Relaxed structures: AlB2N3

The amount of Si in AlB2N3 was varied, by putting it in place of one B atom (site 2 of 2) in cells of 24 and 12 atoms. In each cell the atoms and the lattice relaxed.

AlB2N3 (P-4m2), relaxed in r2SCAN (VASP):
{"group": "P-4m2", "cell": {"a": 2.71, "c": 11.867}, "sites": [["Al", "2g", 0, 0.5, 0.8988], ["B", "2g", 0, 0.5, 0.2772], ["B", "2g", 0, 0.5, 0.5741], ["N", "1a", 0, 0, 0], ["N", "1c", 0.5, 0.5, 0.5], ["N", "2e", 0, 0, 0.352], ["N", "2f", 0.5, 0.5, 0.2036]]}

Si substituting for B (site 2 of 2) in AlB2N3 (P-4m2), 12.5% Si, relaxed in r2SCAN (VASP):
24
Lattice="-2.7646 2.7578 0 -2.7646 -2.7578 0 2.7646 0 11.9131" pbc="T T T"
Al -4.147 0 1.135
Al -1.382 0 1.156
N -1.382 -1.395 2.387
N -1.382 1.395 2.387
B -2.765 -1.379 3.196
B -2.765 1.379 3.196
N -2.682 0 4.131
N -0.082 0 4.131
Si -4.147 0 5.069
B -1.382 0 5.074
N -1.382 -1.297 6.022
N -1.382 1.297 6.022
B 0 -1.379 6.925
B 0 1.379 6.925
N -2.784 0 7.758
N 0.019 0 7.758
B -1.382 0 8.669
B 1.382 0 8.668
N -1.382 -1.374 9.503
N -1.382 1.374 9.503
Al 0 -1.379 10.729
Al 0 1.379 10.729
N 0.005 0 11.9
N 2.759 0 11.9

Si substituting for B (site 2 of 2) in AlB2N3 (P-4m2), 12.5% Si, relaxed in PBEsol (VASP):
24
Lattice="-2.7614 2.7551 0 -2.7614 -2.7551 0 2.7614 0 11.9233" pbc="T T T"
Al -4.142 0 1.143
Al -1.381 0 1.167
N -1.381 -1.396 2.408
N -1.381 1.396 2.408
B -2.761 -1.378 3.213
B -2.761 1.378 3.213
N -2.672 0 4.138
N -0.09 0 4.138
Si -4.142 0 5.079
B -1.381 0 5.083
N -1.381 -1.289 6.032
N -1.381 1.289 6.032
B 0 -1.378 6.926
B 0 1.378 6.926
N -2.782 0 7.757
N 0.021 0 7.757
B -1.381 0 8.662
B 1.381 0 8.663
N -1.381 -1.372 9.491
N -1.381 1.372 9.491
Al 0 -1.378 10.728
Al 0 1.378 10.728
N 0.006 0 11.909
N 2.755 0 11.909

Si substituting for B (site 2 of 2) in AlB2N3 (P-4m2), 25% Si, relaxed in r2SCAN (VASP):
12
Lattice="2.7902 0 0 0 2.7787 0 0 0 12.1954" pbc="T T T"
Al 1.395 0 1.12
N 1.395 1.389 2.349
B 0 1.389 3.158
N 0 0 4.099
Si 1.395 0 5.172
N 1.395 1.389 6.293
B 0 1.389 7.202
N 0 0 8.031
B 1.395 0 8.935
N 1.395 1.389 9.772
Al 0 1.389 10.987
N 0 0 12.153

Si substituting for B (site 2 of 2) in AlB2N3 (P-4m2), 25% Si, relaxed in PBEsol (VASP):
12
Lattice="2.7861 0 0 0 2.7776 0 0 0 12.2114" pbc="T T T"
Al 1.393 0 1.126
N 1.393 1.389 2.368
B 0 1.389 3.167
N 0 0 4.102
Si 1.393 0 5.19
N 1.393 1.389 6.311
B 0 1.389 7.211
N 0 0 8.037
B 1.393 0 8.937
N 1.393 1.389 9.766
Al 0 1.389 10.993
N 0 0 12.168
